Relaxed structures: TaW3Se8

In TaW3Se8, one W atom in 9 (site 2 of 2) was replaced by Fe, Mo or Sb. All runs used one cell of 36 atoms, in which the atoms and the lattice relaxed.

TaW3Se8 (P-6m2), relaxed in rev-vdW-DF2 (VASP):
{"group": "P-6m2", "cell": {"a": 3.339, "c": 26.044}, "sites": [["Se", "2h", "1/3", "2/3", 0.186], ["Se", "2h", "1/3", "2/3", 0.3145], ["Se", "2i", "2/3", "1/3", 0.066], ["Se", "2i", "2/3", "1/3", 0.4358], ["Ta", "1c", "1/3", "2/3", 0], ["W", "1d", "1/3", "2/3", 0.5], ["W", "2i", "2/3", "1/3", 0.2502]]}

Fe substituting for W (site 2 of 2) in TaW3Se8 (P-6m2), 1 in 9, spin-polarized, relaxed in rev-vdW-DF2 (VASP):
{"group": "P-62m", "cell": {"a": 5.787, "c": 25.884}, "sites": [["Fe", "1b", 0, 0, 0.5], ["Se", "2e", 0, 0, 0.1869], ["Se", "2e", 0, 0, 0.3159], ["Se", "4h", "1/3", "2/3", 0.1869], ["Se", "4h", "1/3", "2/3", 0.3163], ["Se", "6i", 0, 0.3205, 0.4376], ["Se", "6i", 0, 0.3333, 0.0664], ["Ta", "1a", 0, 0, 0], ["Ta", "2c", "1/3", "2/3", 0], ["W", "2d", "1/3", "2/3", 0.5], ["W", "6i", 0, 0.3337, 0.2516]]}

Mo substituting for W (site 2 of 2) in TaW3Se8 (P-6m2), 1 in 9, relaxed in rev-vdW-DF2 (VASP):
{"group": "P-62m", "cell": {"a": 5.785, "c": 26.022}, "sites": [["Mo", "1b", 0, 0, 0.5], ["Se", "2e", 0, 0, 0.1861], ["Se", "2e", 0, 0, 0.3147], ["Se", "4h", "1/3", "2/3", 0.186], ["Se", "4h", "1/3", "2/3", 0.3147], ["Se", "6i", 0, 0.3333, 0.0661], ["Se", "6i", 0, 0.3335, 0.4358], ["Ta", "1a", 0, 0, 0], ["Ta", "2c", "1/3", "2/3", 0], ["W", "2d", "1/3", "2/3", 0.5], ["W", "6i", 0, 0.3333, 0.2504]]}

Sb substituting for W (site 2 of 2) in TaW3Se8 (P-6m2), 1 in 9, relaxed in rev-vdW-DF2 (VASP):
{"group": "P-62m", "cell": {"a": 5.881, "c": 25.887}, "sites": [["Sb", "1b", 0, 0, 0.5], ["Se", "2e", 0, 0, 0.1865], ["Se", "2e", 0, 0, 0.3144], ["Se", "4h", "1/3", "2/3", 0.1864], ["Se", "4h", "1/3", "2/3", 0.314], ["Se", "6i", 0, 0.3333, 0.0657], ["Se", "6i", 0, 0.3673, 0.4335], ["Ta", "1a", 0, 0, 0], ["Ta", "2c", "1/3", "2/3", 0], ["W", "2d", "1/3", "2/3", 0.5], ["W", "6i", 0, 0.3332, 0.2503]]}
